Relaxed structures: In2Ga2Al3P7

In In2Ga2Al3P7, every P atom was replaced by N, As or Sb. Each began in the structure of In2Ga2Al3P7, and the atoms and the lattice relaxed within its symmetry.

In2Ga2Al3N7 (R3m), relaxed in PBEsol:
{"group": "R3m", "cell": {"a": 3.234, "c": 56.143}, "sites": [["Al", "3a", 0, 0, 0.2866], ["Al", "3a", 0, 0, 0.5756], ["Al", "3a", 0, 0, 0.9977], ["Ga", "3a", 0, 0, 0.1431], ["Ga", "3a", 0, 0, 0.7096], ["In", "3a", 0, 0, 0.4261], ["In", "3a", 0, 0, 0.8595], ["N", "3a", 0, 0, 0.109], ["N", "3a", 0, 0, 0.2529], ["N", "3a", 0, 0, 0.3876], ["N", "3a", 0, 0, 0.5425], ["N", "3a", 0, 0, 0.6748], ["N", "3a", 0, 0, 0.821], ["N", "3a", 0, 0, 0.964]]}

In2Ga2Al3As7 (R3m), held on the lattice of In2Ga2Al3P7, relaxed in r2SCAN:
{"group": "R3m", "cell": {"a": 3.951, "c": 68.029}, "sites": [["Al", "3a", 0, 0, 0.0007], ["Al", "3a", 0, 0, 0.4259], ["Al", "3a", 0, 0, 0.7134], ["As", "3a", 0, 0, 0.0357], ["As", "3a", 0, 0, 0.1795], ["As", "3a", 0, 0, 0.3231], ["As", "3a", 0, 0, 0.4606], ["As", "3a", 0, 0, 0.6105], ["As", "3a", 0, 0, 0.7484], ["As", "3a", 0, 0, 0.8917], ["Ga", "3a", 0, 0, 0.2882], ["Ga", "3a", 0, 0, 0.857], ["In", "3a", 0, 0, 0.1422], ["In", "3a", 0, 0, 0.5732]]}
